Relaxed structures: Ag5CuGaSn

Hydrostatic pressure was applied to Ag5CuGaSn. The atoms and the lattice relaxed at each pressure.

Ag5CuGaSn (Pmm2), at 2.5 GPa, relaxed in PBE (VASP):
{"group": "Pmm2", "cell": {"a": 4.642, "b": 5.895, "c": 5.04}, "sites": [["Ag", "1b", 0, 0.5, 0.3217], ["Ag", "2g", 0, 0.237, 0.8307], ["Ag", "2h", 0.5, 0.2362, 0.1697], ["Cu", "1c", 0.5, 0, 0.6559], ["Ga", "1a", 0, 0, 0.3474], ["Sn", "1d", 0.5, 0.5, 0.6743]]}

Ag5CuGaSn (Pmm2), at 5 GPa, relaxed in PBE (VASP):
{"group": "Pmm2", "cell": {"a": 4.613, "b": 5.844, "c": 4.997}, "sites": [["Ag", "1b", 0, 0.5, 0.3223], ["Ag", "2g", 0, 0.2373, 0.8305], ["Ag", "2h", 0.5, 0.2365, 0.1698], ["Cu", "1c", 0.5, 0, 0.6561], ["Ga", "1a", 0, 0, 0.3465], ["Sn", "1d", 0.5, 0.5, 0.6745]]}

Ag5CuGaSn (Pmm2), at 7.5 GPa, relaxed in PBE (VASP):
{"group": "Pmm2", "cell": {"a": 4.584, "b": 5.803, "c": 4.959}, "sites": [["Ag", "1b", 0, 0.5, 0.3225], ["Ag", "2g", 0, 0.2375, 0.8302], ["Ag", "2h", 0.5, 0.2367, 0.1701], ["Cu", "1c", 0.5, 0, 0.6563], ["Ga", "1a", 0, 0, 0.3458], ["Sn", "1d", 0.5, 0.5, 0.6748]]}
